Trigonal GaSc3AlN5 from first principles

GaSc3AlN5 was derived from YSc3AlN5 (R3m; itself made from ScN by substitution) by replacing Y by Ga.

How was it computed?
We optimised the atoms and lattice with plane-wave PBE in VASP, keeping the symmetry. For comparison we relaxed it with the machine-learned potential MACE-MPA-0.

Computing times, on virtual CPUs of a shared server
Method | k-points | One run
PBE (VASP) | 9×9×9 | 2.7 min on 2 CPUs
MACE-MPA-0 | n/a | under 1 s on 1 CPU
One run is the wall time to compute the 10-atom cell from scratch, at fixed geometry with those k-points, plus any analysis of its bands, orbitals and charges, which differs between methods.

Where are the atoms?
The crystal is trigonal (R3m). Its primitive cell in JSON:
{"lattice_angstrom": [[1.5598, 2.7017, 0.0], [1.5598, -2.7017, 0.0], [0.0, 1.8011, -12.5388]], "species": ["N", "N", "N", "N", "N", "Al", "Sc", "Sc", "Sc", "Ga"], "fractional": [[0.3004, 0.6996, 0.0989], [0.8975, 0.1025, 0.3074], [0.504, 0.496, 0.4881], [0.1005, 0.8995, 0.6985], [0.6977, 0.3023, 0.907], [0.2007, 0.7993, 0.3979], [0.5993, 0.4007, 0.2021], [0.8023, 0.1977, 0.5932], [0.3987, 0.6013, 0.804], [0.9991, 0.0009, 0.0028]]}

What does the calculation predict?
Property | Method and value
Band gap (eV) | PBE gives 0.73
Formation energy (eV/atom) | PBE gives −1.336, MACE-MPA-0 gives −1.405
Volume per atom (Å³) | PBE gives 10.57, MACE-MPA-0 gives 10.52
Bulk modulus (GPa) | MACE-MPA-0 gives 212
Harmonic-mean electron mass (m_e) | PBE gives 0.395
Harmonic-mean hole mass (m_e) | PBE gives 0.64

In PBE the gap is indirect; the valence edge is mainly N p; the conduction edge is mainly Sc d.

What is known of its stability?
At 0 K, MACE-MPA-0 finds no imaginary vibration in a supercell of 40 atoms.